Relaxed structures: RuNiSi4

In RuNiSi4, one Ru atom in 4 was replaced by Pd or Au. All runs used one cell of 24 atoms, in which the atoms and the lattice relaxed.

RuNiSi4 (P4/mmm), relaxed in PBEsol (VASP):
{"group": "P4/mmm", "cell": {"a": 3.852, "c": 5.615}, "sites": [["Ni", "1d", 0.5, 0.5, 0.5], ["Ru", "1a", 0, 0, 0], ["Si", "4i", 0, 0.5, 0.2635]]}

Pd substituting for Ru in RuNiSi4 (P4/mmm), 1 in 4, relaxed in PBEsol (VASP):
{"group": "I4/mmm", "cell": {"a": 7.732, "c": 11.236}, "sites": [["Ni", "8f", 0.25, 0.25, 0.25], ["Pd", "2a", 0, 0, 0], ["Ru", "2b", 0, 0, 0.5], ["Ru", "4c", 0, 0.5, 0], ["Si", "16n", 0, 0.2493, 0.3702], ["Si", "16n", 0, 0.2544, 0.1338]]}

Au substituting for Ru in RuNiSi4 (P4/mmm), 1 in 4, relaxed in PBEsol (VASP):
{"group": "I4/mmm", "cell": {"a": 7.797, "c": 11.186}, "sites": [["Au", "2a", 0, 0, 0], ["Ni", "8f", 0.25, 0.25, 0.25], ["Ru", "2b", 0, 0, 0.5], ["Ru", "4c", 0, 0.5, 0], ["Si", "16n", 0, 0.2485, 0.3716], ["Si", "16n", 0, 0.2601, 0.1361]]}
